Relaxed structures: LiZnP

A uniaxial stress strained LiZnP along [111]. Positive strain is tensile. The atoms and the rest of the lattice relaxed, so that the only stress is the imposed one.

LiZnP (F-43m), relaxed in r2SCAN+rVV10 (VASP):
{"group": "F-43m", "cell": {"a": 5.689}, "sites": [["Li", "4c", 0.25, 0.25, 0.25], ["P", "4a", 0, 0, 0], ["Zn", "4d", 0.25, 0.25, 0.75]]}

LiZnP (F-43m), -0.75% uniaxial strain along [111], relaxed in PBEsol (GPAW):
{"group": "R3m", "cell": {"a": 4.025, "c": 9.772}, "sites": [["Li", "3a", 0, 0, 0.7494], ["P", "3a", 0, 0, 0.0002], ["Zn", "3a", 0, 0, 0.2504]]}

LiZnP (F-43m), -0.75% uniaxial strain along [111], relaxed in r2SCAN+rVV10 (VASP):
{"group": "R3m", "cell": {"a": 4.028, "c": 9.779}, "sites": [["Li", "3a", 0, 0, 0.2507], ["P", "3a", 0, 0, 0.9998], ["Zn", "3a", 0, 0, 0.7495]]}

LiZnP (F-43m), -1.5% uniaxial strain along [111], relaxed in PBEsol (GPAW):
{"group": "R3m", "cell": {"a": 4.03, "c": 9.698}, "sites": [["Li", "3a", 0, 0, 0.7487], ["P", "3a", 0, 0, 0.0004], ["Zn", "3a", 0, 0, 0.2509]]}

LiZnP (F-43m), -1.5% uniaxial strain along [111], relaxed in r2SCAN+rVV10 (VASP):
{"group": "R3m", "cell": {"a": 4.034, "c": 9.705}, "sites": [["Li", "3a", 0, 0, 0.7486], ["P", "3a", 0, 0, 0.0003], ["Zn", "3a", 0, 0, 0.2511]]}

LiZnP (F-43m), -2.25% uniaxial strain along [111], relaxed in PBEsol (GPAW):
{"group": "R3m", "cell": {"a": 4.036, "c": 9.624}, "sites": [["Li", "3a", 0, 0, 0.7479], ["P", "3a", 0, 0, 0.0006], ["Zn", "3a", 0, 0, 0.2515]]}

LiZnP (F-43m), -2.25% uniaxial strain along [111], relaxed in r2SCAN+rVV10 (VASP):
{"group": "R3m", "cell": {"a": 4.039, "c": 9.632}, "sites": [["Li", "3a", 0, 0, 0.7479], ["P", "3a", 0, 0, 0.0005], ["Zn", "3a", 0, 0, 0.2516]]}

LiZnP (F-43m), -2.25% uniaxial strain along [111], other dimensions held, relaxed in PBEsol (GPAW):
{"group": "R3m", "cell": {"a": 4.019, "c": 9.624}, "sites": [["Li", "3a", 0, 0, 0.2517], ["P", "3a", 0, 0, 0.9995], ["Zn", "3a", 0, 0, 0.7487]]}

LiZnP (F-43m), -2.25% uniaxial strain along [111], other dimensions held, relaxed in r2SCAN+rVV10 (VASP):
{"group": "R3m", "cell": {"a": 4.023, "c": 9.632}, "sites": [["Li", "3a", 0, 0, 0.7482], ["P", "3a", 0, 0, 0.0004], ["Zn", "3a", 0, 0, 0.2514]]}
